Computed properties of LaSrZn2Sn2 (P-3m1)

LaSrZn2Sn2 was built from BaSrZn2Sn2 (P-3m1) by replacing Ba by La.

How was it computed?
VASP relaxed the cell in r2SCAN, with PBE PAW potentials (Zn, Sr_sv, Sn_d, La), a 520 eV cutoff, Gaussian smearing of 0.1 eV. A copy was also relaxed with PBEsol (VASP) and the machine-learned potential PET-OMat-S.

Computing times, on virtual CPUs of a shared Intel Xeon server
Method | k-points | One run
r2SCAN (VASP) | 9×9×4 | not given
r2SCAN (GPAW) | 9×9×4 | 2.4 min on 8 CPUs
PBEsol (VASP) | 9×9×4 | not given
LAK (VASP) | 9×9×4 | not given
HSE06 (VASP) | 8×8×4 | not given
PET-OMat-S | n/a | under 1 s on 1 CPU
One run is the wall time to compute the 6-atom cell from scratch, at fixed geometry with those k-points, plus any analysis of its bands, orbitals and charges, which differs between methods. HSE06 (VASP) takes its exact exchange from every second k-point along each axis.

The density of states is a broadened average over interpolated bands, and can be 20% or more from the value at the Fermi level itself.

Where are the atoms?
The crystal is trigonal (P-3m1). Its primitive cell in extended XYZ format, in Å:
6
Lattice="-2.2789 3.9471 0 -2.2789 -3.9471 0 0 0 9.1397" pbc="T T T"
Zn -2.279 -1.316 1.964
Zn -2.279 1.316 7.175
Sr 0 0 4.57
Sn -2.279 -1.316 6.89
Sn -2.279 1.316 2.25
La 0 0 0

What does the calculation predict?
Property | Method and value
Formation energy (eV/atom) | r2SCAN gives −0.687, PBEsol gives −0.611, PET-OMat-S gives −0.589
Volume per atom (Å³) | r2SCAN gives 27.40, PBEsol gives 26.36, PET-OMat-S gives 27.80
Bulk modulus (GPa) | PET-OMat-S gives 43
Density of states at E_F (states/eV per atom) | r2SCAN gives 0.36, PBEsol gives 0.38

It has no band gap in r2SCAN. It has none in HSE06 either.

What is known of its stability?
At 0 K, PET-OMat-S finds no imaginary vibration in a supercell of 24 atoms.